Orthorhombic CdMnTiO4 from first principles

The starting structure is that of LiVTiO4 (C2/m), with V replaced by Mn, and Li replaced by Cd.

VASP relaxed the atoms and the lattice in PBE+U, with PBE PAW potentials (O, Ti_pv, Mn_pv, Cd), a 520 eV cutoff, Gaussian smearing of 0.05 eV, U = 3.9 eV on Mn d and 5×5×5 k-points along the computed cell's own vectors. r2SCAN was run once at that geometry, with no U, from the same starting spins. The spins are collinear and spin–orbit coupling is left out, so no moment has an orbital part. An atom's moment is the part within a sphere round it, so the atoms' moments needn't add up to the cell's. In a test, such moments on V to Ni lay typically 0.2 to 0.4 μB from measured ordered moments. In a test, a search of spin orders like the one below ended with antiparallel spins for three in four known antiferromagnets, and with parallel ones for seven in eight ferromagnets.

Computing times, on virtual CPUs of a shared Intel Xeon server
Method | k-points | Work | Runs | Total CPU time
PBE+U (VASP) | 5×5×5 | 1 cell of 14 atoms, relaxed | 7 | 2.8 h
r2SCAN (VASP) | 5×5×5 | 1 cell of 14 atoms, fixed geometry | 1 | 32 min
A total includes any relaxation, mostly from another method's geometry, and further runs for band edges, spin states, other properties or references, whose cells and meshes can differ.

The PBE+U formation energy is against the pure elements, each relaxed by the same method but with no U on Mn. It includes the fitted corrections of Wang et al. (2021) that the Materials Project uses: −0.687 eV for each O and −1.668 eV for each Mn. In a test on known compounds, such values lay typically 0.05 eV per atom from measured enthalpies, and over 0.18 in one case of ten. It doesn't show whether the crystal is stable against other compounds.

The crystal is orthorhombic (Imma). Its 14-atom cell in JSON:
{"lattice_angstrom": [[5.5553, -3.1398, 0.0755], [5.5553, 3.1398, 0.0755], [-3.51, 0.0, 5.0902]], "species": ["O", "O", "O", "O", "O", "O", "O", "O", "Ti", "Ti", "Mn", "Mn", "Cd", "Cd"], "fractional": [[0.2132, 0.7929, 0.253], [0.7929, 0.2132, 0.253], [0.2071, 0.7868, 0.747], [0.7868, 0.2071, 0.747], [0.2112, 0.2112, 0.23], [0.2112, 0.2112, 0.6924], [0.7888, 0.7888, 0.77], [0.7888, 0.7888, 0.3076], [0.0, 0.0, 0.0], [0.0, 0.0, 0.5], [0.5, 0.0, 0.5], [0.0, 0.5, 0.5], [0.3645, 0.3645, 0.1145], [0.6355, 0.6355, 0.8855]]}

Spin moments in μB, in the same order of atoms:
PBE+U: 0.02 −0.02 −0.02 0.02 0.00 0.00 0.00 0.00 0.00 0.00 4.58 −4.58 0.00 0.00
r2SCAN: 0.04 −0.04 −0.04 0.04 0.00 0.00 0.00 0.00 0.00 0.00 4.46 −4.46 0.00 0.00

Net spin moment of the 14-atom cell: PBE+U gives 0.00 μB, r2SCAN gives 0.00 μB
Formation energy: PBE+U gives −2.471 eV/atom
Volume: PBE+U gives 12.80 Å³ per atom

In PBE+U the state given has antiparallel spins that cancel, and a gap at the computed k-points. Its spins started with sizes of 5 μB on Mn. The crystal was first relaxed from a start with parallel spins, and two other patterns of signs were then tried at that geometry. The lower lay 15 meV per atom of Mn below the first state, so it was relaxed in its turn and is the one given. The first had parallel spins, with a net moment of 10.00 μB for this cell. An order that wasn't tried may lie lower. The relaxation kept the symmetry of the atoms and their starting spins. Any distortions of under 0.02 Å were then averaged out. The crystal started in the space group C2/m and ended in Imma. That change may belong to this one state at 0 K, and need not be seen in a sample.